Relaxed structures: V12Mo2SiGe

In V12Mo2SiGe, every Mo atom was replaced by Cr, Ga, Sn or W. Each began in the structure of V12Mo2SiGe, and the atoms and the lattice relaxed within its symmetry.

V12Mo2SiGe (Fm-3), relaxed in vdW-DF2 (VASP):
{"group": "Fm-3", "cell": {"a": 9.74}, "sites": [["Ge", "4a", 0, 0, 0], ["Mo", "8c", 0.25, 0.25, 0.25], ["Si", "4b", 0, 0, 0.5], ["V", "48h", 0, 0.1248, 0.2531]]}

V12Cr2SiGe (Fm-3), relaxed in PBEsol (GPAW):
{"group": "Fm-3", "cell": {"a": 9.346}, "sites": [["Cr", "8c", 0.25, 0.25, 0.25], ["Ge", "4a", 0, 0, 0], ["Si", "4b", 0, 0, 0.5], ["V", "48h", 0, 0.128, 0.2519]]}

V12Cr2SiGe (Fm-3), relaxed in vdW-DF2 (VASP):
{"group": "Fm-3", "cell": {"a": 9.583}, "sites": [["Cr", "8c", 0.25, 0.25, 0.25], ["Ge", "4a", 0, 0, 0], ["Si", "4b", 0, 0, 0.5], ["V", "48h", 0, 0.128, 0.2526]]}

V12Ga2SiGe (Fm-3), relaxed in PBEsol (GPAW):
{"group": "Fm-3", "cell": {"a": 9.436}, "sites": [["Ga", "8c", 0.25, 0.25, 0.25], ["Ge", "4a", 0, 0, 0], ["Si", "4b", 0, 0, 0.5], ["V", "48h", 0, 0.1218, 0.2551]]}

V12Ga2SiGe (Fm-3), relaxed in vdW-DF2 (VASP):
{"group": "Fm-3", "cell": {"a": 9.68}, "sites": [["Ga", "8c", 0.25, 0.25, 0.25], ["Ge", "4a", 0, 0, 0], ["Si", "4b", 0, 0, 0.5], ["V", "48h", 0, 0.122, 0.2569]]}

V12Sn2SiGe (Fm-3), relaxed in PBEsol (GPAW):
{"group": "Fm-3", "cell": {"a": 9.609}, "sites": [["Ge", "4a", 0, 0, 0], ["Si", "4b", 0, 0, 0.5], ["Sn", "8c", 0.25, 0.25, 0.25], ["V", "48h", 0, 0.1181, 0.2552]]}

V12Sn2SiGe (Fm-3), relaxed in vdW-DF2 (VASP):
{"group": "Fm-3", "cell": {"a": 9.881}, "sites": [["Ge", "4a", 0, 0, 0], ["Si", "4b", 0, 0, 0.5], ["Sn", "8c", 0.25, 0.25, 0.25], ["V", "48h", 0, 0.1176, 0.2579]]}

V12W2SiGe (Fm-3), relaxed in PBEsol (GPAW):
{"group": "Fm-3", "cell": {"a": 9.506}, "sites": [["Ge", "4a", 0, 0, 0], ["Si", "4b", 0, 0, 0.5], ["V", "48h", 0, 0.1249, 0.2521], ["W", "8c", 0.25, 0.25, 0.25]]}

V12W2SiGe (Fm-3), relaxed in vdW-DF2 (VASP):
{"group": "Fm-3", "cell": {"a": 9.756}, "sites": [["Ge", "4a", 0, 0, 0], ["Si", "4b", 0, 0, 0.5], ["V", "48h", 0, 0.1251, 0.253], ["W", "8c", 0.25, 0.25, 0.25]]}

V12Sn2SiGe (Fm-3), held on the lattice of V12Mo2SiGe, relaxed in r2SCAN (VASP):
{"group": "Fm-3", "cell": {"a": 9.538}, "sites": [["Ge", "4a", 0, 0, 0], ["Si", "4b", 0, 0, 0.5], ["Sn", "8c", 0.25, 0.25, 0.25], ["V", "48h", 0, 0.1186, 0.2554]]}

V12Sn2SiGe (Fm-3), held on the lattice of V12Mo2SiGe, relaxed in PBEsol (GPAW):
{"group": "Fm-3", "cell": {"a": 9.486}, "sites": [["Ge", "4a", 0, 0, 0], ["Si", "4b", 0, 0, 0.5], ["Sn", "8c", 0.25, 0.25, 0.25], ["V", "48h", 0, 0.1182, 0.2543]]}

V12Sn2SiGe (Fm-3), held on the lattice of V12Mo2SiGe, relaxed in vdW-DF2 (VASP):
{"group": "Fm-3", "cell": {"a": 9.74}, "sites": [["Ge", "4a", 0, 0, 0], ["Si", "4b", 0, 0, 0.5], ["Sn", "8c", 0.25, 0.25, 0.25], ["V", "48h", 0, 0.1179, 0.2565]]}
